Ga3Al2P2Sb3 (Cm)

This crystal was derived from Ga3Al2As2Sb3 (Cm; itself made from GaSb by substitution) by replacing As by P.

How was it computed?
VASP relaxed the cell in PBEsol, with PBE PAW potentials (Al, P, Ga_d, Sb), a 520 eV cutoff, Gaussian smearing of 0.1 eV. That geometry also served for the hybrid PBE0@PBE (GPAW). A copy was also relaxed with the machine-learned potential PET-OMat-S.

Computing times, on virtual CPUs of a shared server
Method | k-points | One run
PBEsol (VASP) | 7×6×7 | not given
r2SCAN+rVV10 (VASP) | 7×6×7 | not given
PBE0@PBE (GPAW) | 4×3×4 | 10 min on 4 CPUs
PET-OMat-S | n/a | under 1 s on 1 CPU
One run is the wall time to compute the 10-atom cell from scratch, at fixed geometry with those k-points, plus any analysis of its bands, orbitals and charges, which differs between methods.

The formation energy's elemental references include orthorhombic P.

Where are the atoms?
data_Ga3Al2P2Sb3
_symmetry_space_group_name_H-M 'Cm'
_symmetry_Int_Tables_number 8
_cell_length_a 21.466
_cell_length_b 4.14
_cell_length_c 5.857
_cell_angle_alpha 90
_cell_angle_beta 105.79
_cell_angle_gamma 90
loop_
_atom_site_label
_atom_site_fract_x
_atom_site_fract_y
_atom_site_fract_z
Al1 0.0005 0 0.9671
Al2 0.3995 0 0.4242
Ga1 0.799 0 0.7711
Ga2 0.2115 0 0.2302
Ga3 0.5894 0 0.6064
P1 0.4959 0 0.747
P2 0.304 0 0.5579
Sb1 0.8998 0 0.1474
Sb2 0.6992 0 0.9495
Sb3 0.101 0 0.3492

What does the calculation predict?
Band gap (eV): PBEsol gives 0.34, PBE0@PBE gives 1.65
Formation energy (eV/atom): PBEsol gives −0.221, PET-OMat-S gives −0.252
Volume per atom (Å³): PBEsol gives 25.05, PET-OMat-S gives 25.99
Bulk modulus (GPa): PET-OMat-S gives 56

In PBEsol the gap is nearly direct; the valence edge is mainly Sb p and Ga p.

What is known of its stability?
At 0 K, PET-OMat-S finds no imaginary vibration in a supercell of 80 atoms.